Crystal record: Y2RhSi2 (P4/mbm)

Y2RhSi2 was built from Y2IrSi2 (P4/mbm) by replacing Ir by Rh.

Our DFT code relaxed the cell in r2SCAN, with our DFT code's soft PAW datasets, plane waves to 500 eV, Gaussian smearing of 0.1 eV. A copy was also relaxed with the hybrid HSE06 (our DFT code), PBEsol (our DFT code) and the machine-learned potential PET-OMAD-S.

Computing times, on virtual CPUs of a shared AMD EPYC server
Method | k-points | One run
r2SCAN (our DFT code) | 5×5×7 | 48 s on 1 CPU
PBEsol (our DFT code) | 5×5×7 | 24 s on 1 CPU
r2SCAN+rVV10 (VASP) | 5×5×7 | not given
r2SCAN-L (VASP) | 5×5×7 | not given
HSE06 (our DFT code) | 5×5×7 | 64 s on 4 CPUs
PET-OMAD-S | n/a | under 1 s on 1 CPU
PBEsol+DMFT (w2dynamics) | 8×6×6 | not given
One run is the wall time to compute the 10-atom cell from scratch, at fixed geometry with those k-points, plus any analysis of its bands, orbitals and charges, which differs between methods. DMFT's k-points and times are for primitive cells, which can have fewer atoms, and one run covers its bands and all the iterations of its loop.

HSE06 tends to make a metal's bands too wide and its moments too large, so a GGA is often nearer to measurement. The density of states is a broadened average over interpolated bands, and can be 20% or more from the value at the Fermi level itself.

{"space_group": "P4/mbm (No. 127)", "abc_angstrom": [6.561, 6.561, 4.442], "angles": [90, 90, 90], "sites": [["Si", "4h", 0.1333, 0.3667, 0.5], ["Y", "4g", 0.3252, 0.1748, 0], ["Rh", "2b", 0, 0, 0.5]]}

Method | Formation energy (eV/atom) | Volume per atom (Å³) | Density of states at E_F (states/eV per atom) | Highest phonon at Γ (cm⁻¹)
r2SCAN | −0.989 | 19.12 | 0.47 | n/a
HSE06 | −1.070 | 18.97 | 0.40 | n/a
PBEsol | −0.989 | 18.60 | 0.50 | 390
PET-OMAD-S | −0.999 | 18.65 | n/a | 387

It has no band gap in r2SCAN. It has none in HSE06 either. Dynamical mean-field theory (PBEsol+DMFT in w2dynamics; U = 4.5 eV and J = 0.67 eV on Rh d) describes the paramagnet at 600 K. Such results depend on U and J. The paramagnet is a Fermi liquid. It has a mass enhancement of 1.0 and no large unscreened d moment.

At 0 K, PBEsol finds it unstable against strain.